Relaxed structures: Ag5CuSn2

One point defect at a time was put into Ag5CuSn2: Ag vacancy (site 2 of 3); Sn vacancy (site 1 of 2). The perfect cell has 32 atoms. Its lattice was held, and the atoms relaxed.

A neutral Ag vacancy (site 2 of 3) in Ag5CuSn2 (Pmm2), 32-atom cell, relaxed in PBE:
31
Lattice="-4.7896 -5.9247 -5.2673 4.7896 5.9247 -5.2673 4.7896 -5.9247 5.2673" pbc="T T T"
Sn 2.389 -2.951 -7.054
Cu 2.431 -0.038 -7
Ag 0 -4.435 -6.122
Ag 0 -1.33 -6.062
Ag 2.351 1.435 -4.493
Ag -2.398 -4.481 -4.439
Ag 2.398 -4.481 -4.439
Ag 2.391 -1.443 -4.412
Ag 4.79 -2.954 -3.571
Ag 4.79 2.993 -3.601
Ag 0 -2.945 -3.528
Sn 0 -5.931 -3.422
Sn 4.79 0.023 -3.4
Sn 4.79 -5.875 -3.269
Sn 2.4 -8.876 -1.787
Sn 2.467 -3.047 -1.757
Sn 7.113 -3.047 -1.757
Cu 2.359 -5.963 -1.732
Cu 2.39 -0.011 -1.717
Cu 7.19 -0.011 -1.717
Ag 0 -7.395 -0.856
Ag 0 -4.475 -0.854
Ag 4.79 -1.462 -0.879
Ag 0 -1.449 -0.897
Ag 0 -10.415 -0.837
Ag 2.439 -4.49 0.774
Ag 2.384 -1.45 0.801
Ag 7.196 -1.45 0.801
Ag 2.399 -7.367 0.855
Ag 4.79 -2.973 1.634
Sn 4.79 -5.878 1.852

A neutral Sn vacancy (site 1 of 2) in Ag5CuSn2 (Pmm2), 32-atom cell, relaxed in PBE:
{"group": "Imm2", "cell": {"a": 9.579, "b": 11.849, "c": 10.535}, "sites": [["Ag", "4d", 0, 0.1191, 0.5927], ["Ag", "4d", 0, 0.1196, 0.0802], ["Ag", "4d", 0, 0.2416, 0.8382], ["Ag", "4d", 0, 0.2502, 0.3408], ["Ag", "4d", 0, 0.3742, 0.0765], ["Ag", "4d", 0, 0.3769, 0.581], ["Ag", "8e", 0.2471, 0.1196, 0.9209], ["Ag", "8e", 0.2491, 0.1227, 0.4204], ["Cu", "4c", 0.2461, 0.5, 0.16], ["Cu", "4c", 0.2497, 0.5, 0.6603], ["Sn", "2a", 0, 0, 0.3289], ["Sn", "2b", 0, 0.5, 0.3189], ["Sn", "2b", 0, 0.5, 0.8226], ["Sn", "8e", 0.2486, 0.2463, 0.6706]]}
